Crystal record: Rb2CoC2O6 (Fdd2)

The starting structure is that of K2CuC2O6 (Fdd2), with Cu replaced by Co, and K replaced by Rb.

VASP relaxed the atoms and the lattice in PBE+U, with PBE PAW potentials (C, O, Co, Rb_sv), a 520 eV cutoff, Gaussian smearing of 0.05 eV, U = 3.32 eV on Co d and 4×4×4 k-points along the computed cell's own vectors. r2SCAN was run once at that geometry, with no U, from the same starting spins. The spins are collinear and spin–orbit coupling is left out, so no moment has an orbital part. An atom's moment is the part within a sphere round it, so the atoms' moments needn't add up to the cell's. In a test, such moments on V to Ni lay typically 0.2 to 0.4 μB from measured ordered moments. In a test, a search of spin orders like the one below ended with antiparallel spins for three in four known antiferromagnets, and with parallel ones for seven in eight ferromagnets.

Computing times, on virtual CPUs of a shared Intel Xeon server
Method | k-points | Work | Runs | Total CPU time
PBE+U (VASP) | 4×4×4 | 1 cell of 22 atoms, relaxed | 7 | 3.3 h
r2SCAN (VASP) | 4×4×4 | 1 cell of 22 atoms, fixed geometry | 1 | 78 min
A total includes any relaxation, mostly from another method's geometry, and further runs for band edges, spin states, other properties or references, whose cells and meshes can differ.

The PBE+U formation energy is against the pure elements, each relaxed by the same method but with no U on Co. It includes the fitted corrections of Wang et al. (2021) that the Materials Project uses: −0.687 eV for each O and −1.638 eV for each Co. In a test on known compounds, such values lay typically 0.05 eV per atom from measured enthalpies, and over 0.18 in one case of ten. It doesn't show whether the crystal is stable against other compounds.

Property | Method and value
Net spin moment of the 22-atom cell | PBE+U gives 0.00 μB, r2SCAN gives 0.01 μB
Formation energy | PBE+U gives −1.913 eV/atom
Volume | PBE+U gives 16.74 Å³ per atom

In PBE+U the state given has antiparallel spins that cancel, and a gap at the computed k-points. Its spins started with sizes of 4 μB on Co. The crystal was first relaxed from a start with parallel spins, and one other pattern of signs was then tried at that geometry. That lay 3 meV per atom of Co below the first state, so it was relaxed in its turn and is the one given. The first had parallel spins, with a net moment of 6.00 μB for this cell. So small a difference leaves the true order open. The relaxation kept the symmetry of the atoms and their starting spins. Any distortions of under 0.02 Å were then averaged out.

The crystal is orthorhombic (Fdd2). Its 22-atom cell in extended XYZ format, in Å:
22
Lattice="0 0 6.7453 -6.0842 0 -3.3726 0 -8.9712 -3.3726" pbc="T T T"
C -1.009 -6.682 2
C -5.075 -2.289 2
C -2.033 -2.197 0.313
C -4.051 -6.774 0.313
O -1.001 -7.202 3.203
O -5.083 -1.77 3.203
O -2.041 -2.716 1.517
O -4.043 -6.255 1.517
O -1.311 -5.401 1.887
O -4.773 -3.57 1.887
O -1.731 -0.916 0.201
O -4.353 -8.055 0.201
O -0.697 -7.38 0.977
O -5.388 -1.591 0.977
O -2.346 -2.894 -0.709
O -3.739 -6.077 -0.709
Co 0 0 6.641
Co -3.042 -4.486 1.582
Rb -0.927 -5.438 -1.267
Rb -5.157 -3.533 -1.267
Rb -2.115 -0.952 3.792
Rb -3.969 -8.019 -2.953

Spin moments in μB, in the same order of atoms:
PBE+U: 0.00 0.00 0.00 0.00 0.03 0.03 −0.03 −0.03 −0.04 −0.04 0.04 0.04 0.00 0.00 0.00 0.00 2.70 −2.70 0.00 0.00 0.00 0.00
r2SCAN: 0.00 0.00 0.00 0.00 0.04 0.04 −0.04 −0.04 −0.05 −0.05 0.05 0.05 0.00 0.00 0.00 0.00 2.66 −2.66 0.00 0.00 0.00 0.00